Y2Zr2Ag (I4/mmm)

Y2Zr2Ag was modelled from Sc2Zr2Ag (I4/mmm) by replacing Sc by Y.

Method
r2SCAN: meta-GGA DFT, gave the structure
HSE06: hybrid DFT, relaxed for itself
PBEsol: plane-wave DFT, relaxed for itself
SevenNet-0: machine-learned potential, relaxed for itself

Computing times, on virtual CPUs of a shared Intel Xeon server
Method | k-points | One run
r2SCAN | 12×12×12 | 2.5 min on 2 CPUs
PBEsol | 12×12×12 | 4 min on 1 CPU
r2SCAN+SOC | 12×12×12 | 3.9 min on 2 CPUs
HSE03 | 10×10×10 | 98 s on 12 CPUs
HSE06 | 10×10×10 | 1.7 min on 12 CPUs
SevenNet-0 | n/a | under 1 s on 1 CPU
One run is the wall time to compute the 5-atom cell from scratch, at fixed geometry with those k-points, plus any analysis of its bands, orbitals and charges, which differs between methods.

A machine-learned potential finds that this structure, once disturbed, distorts and gains at least 6 meV per atom. HSE06 tends to make a metal's bands too wide and its moments too large, so a GGA is often nearer to measurement. The density of states is a broadened average over interpolated bands, and can be 20% or more from the value at the Fermi level itself.

Structure
The crystal is tetragonal (I4/mmm). Its primitive cell in extended XYZ format, in Å:
5
Lattice="0 -3.3977 0 -3.3977 0 0 1.6988 -1.6988 -10.8636" pbc="T T T"
Y -1.699 -1.699 -2.011
Y 0 -3.398 -8.852
Zr -1.699 -1.699 -6.46
Zr 0 -3.398 -4.404
Ag 0 0 0

Properties
Formation energy (eV/atom): r2SCAN gives −0.056, HSE06 gives −0.028, PBEsol gives −0.074, SevenNet-0 gives −0.060
Volume per atom (Å³): r2SCAN gives 25.08, HSE06 gives 25.30, PBEsol gives 23.93, SevenNet-0 gives 25.81
Bulk modulus (GPa): PBEsol gives 74, SevenNet-0 gives 54
Density of states at E_F (states/eV per atom): r2SCAN gives 1.20, HSE06 gives 1.08, PBEsol gives 1.18
Shear modulus (GPa): PBEsol gives 33, SevenNet-0 gives 9
Debye temperature from elasticity (K): PBEsol gives 261, SevenNet-0 gives 139
Highest phonon at Γ (cm⁻¹): r2SCAN gives 167, PBEsol gives 175, SevenNet-0 gives 131

It has no band gap in r2SCAN, and the states at the Fermi level are mainly Zr d and Y d. It has none in HSE03 or HSE06 either.

Stability
At 0 K, r2SCAN finds no imaginary vibration at the zone centre.